Crystal record: LaFeNb2O7Br (P4/mmm)

This crystal was modelled from LaCuNb2O7Br (P4/mmm) by replacing Cu by Fe.

r2SCAN: meta-GGA DFT (VASP), gave the structure
PBEsol: plane-wave DFT (VASP), relaxed for itself

Computing times, on virtual CPUs of a shared Intel Xeon server
Method | k-points | One run
r2SCAN (VASP) | 8×8×3 | not given
PBEsol (VASP) | 8×8×3 | not given
v2-sregTM (VASP) | 8×8×3 | not given
PBEsol+DMFT (w2dynamics) | 10×10×4 | 18 min on 8 CPUs
One run is the wall time to compute the 12-atom cell from scratch, at fixed geometry with those k-points, plus any analysis of its bands, orbitals and charges, which differs between methods. DMFT's k-points and times are for primitive cells, which can have fewer atoms, and one run covers its bands and all the iterations of its loop.

A machine-learned potential finds that this structure, once disturbed, distorts and gains at least 11 meV per atom. r2SCAN often misses the gap of magnetic compounds like this one. The formation energy's elemental references include the Br2 molecule. The density of states is a broadened average over interpolated bands, and can be 20% or more from the value at the Fermi level itself. The spins were started parallel, and another order may lie lower.

The crystal is tetragonal (P4/mmm). Its primitive cell in JSON:
{"lattice_angstrom": [[3.8962, 0.0, 0.0], [0.0, 3.8962, 0.0], [0.0, 0.0, 11.8809]], "species": ["O", "O", "O", "O", "O", "O", "O", "Fe", "Br", "Nb", "Nb", "La"], "fractional": [[0.5, 0.5, 0.0], [0.5, 0.5, 0.339], [0.5, 0.5, 0.661], [0.0, 0.5, 0.1532], [0.0, 0.5, 0.8468], [0.5, 0.0, 0.1532], [0.5, 0.0, 0.8468], [0.5, 0.5, 0.5], [0.0, 0.0, 0.5], [0.5, 0.5, 0.1885], [0.5, 0.5, 0.8115], [0.0, 0.0, 0.0]]}

Formation energy (eV/atom): r2SCAN gives −2.810, PBEsol gives −2.562
Spin moment per atom (μB): r2SCAN gives 0.34, PBEsol gives 0.35
Volume per atom (Å³): r2SCAN gives 15.03, PBEsol gives 14.78
Density of states within 0.4 eV of E_F (states/eV per atom): r2SCAN gives 0.13, PBEsol gives 0.25

It has no band gap in r2SCAN, and the states at the Fermi level are mainly Fe d. Dynamical mean-field theory (PBEsol+DMFT in w2dynamics; U = 7.2 eV and J = 0.82 eV on Fe d; a static U of 3 eV on Br p and 8 eV on O p; no 4f states) describes the paramagnet at 600 K. Such results depend on U and J, and some true Mott insulators stay metals. The paramagnet is a bad metal with frozen moments, and no quasiparticles at the Fermi level. It has unscreened d moments of up to 3.8 μB.

At 0 K, the machine-learned potential PET-OMat-S finds it unstable, with imaginary vibration at the zone centre (down to 170i cm⁻¹).